Relaxed structures: AlCu

Films of AlCu with (11-20) faces were cut to different thicknesses. Each has the bulk's composition, and bare surfaces. Indices refer to the conventional cell of the ordered crystal (R-3m). On the cubic axes of the simpler crystal in which Al and Cu aren't told apart, (11-20) is of the type {110}. The in-plane lattice was held at the bulk's, and all atoms relaxed.

The (11-20) surface of AlCu (R-3m), 5.5 Å film, relaxed in PBEsol (VASP):
8
Lattice="4.3694 0 0 -1.7299 4.4366 0 0 0 17.1239" pbc="T T F"
Al -0.865 2.218 6.538
Cu 2.185 0 6.712
Al 0 0 7.784
Cu 1.32 2.218 7.78
Cu 2.185 0 9.344
Al -0.865 2.218 9.34
Cu 1.32 2.218 10.412
Al 0 0 10.586

The (11-20) surface of AlCu (R-3m), 6.9 Å film, relaxed in PBEsol (VASP):
10
Lattice="4.3694 0 0 -1.7299 4.4366 0 0 0 18.4985" pbc="T T F"
Al -0.865 2.218 6.448
Cu 2.185 0 6.687
Al 0 0 7.812
Cu 1.32 2.218 7.815
Cu 2.185 0 9.249
Al -0.865 2.218 9.249
Al 0 0 10.686
Cu 1.32 2.218 10.684
Cu 2.185 0 11.812
Al -0.865 2.218 12.05

The (11-20) surface of AlCu (R-3m), 8.2 Å film, relaxed in PBEsol (VASP):
12
Lattice="4.3694 0 0 -1.7299 4.4366 0 0 0 19.8731" pbc="T T F"
Al -0.865 2.218 6.418
Cu 2.185 0 6.698
Al 0 0 7.798
Cu 1.32 2.218 7.821
Al -0.865 2.218 9.235
Cu 2.185 0 9.273
Al 0 0 10.638
Cu 1.32 2.218 10.6
Cu 2.185 0 12.052
Al -0.865 2.218 12.075
Cu 1.32 2.218 13.175
Al 0 0 13.455

The (11-20) surface of AlCu (R-3m), 9.6 Å film, relaxed in PBEsol (VASP):
14
Lattice="4.3694 0 0 -1.7299 4.4366 0 0 0 21.2477" pbc="T T F"
Al -0.865 2.218 6.471
Cu 2.185 0 6.732
Al 0 0 7.81
Cu 1.32 2.218 7.856
Al -0.865 2.218 9.249
Cu 2.185 0 9.302
Al 0 0 10.624
Cu 1.32 2.218 10.624
Cu 2.185 0 11.946
Al -0.865 2.218 11.999
Al 0 0 13.437
Cu 1.32 2.218 13.392
Cu 2.185 0 14.516
Al -0.865 2.218 14.777
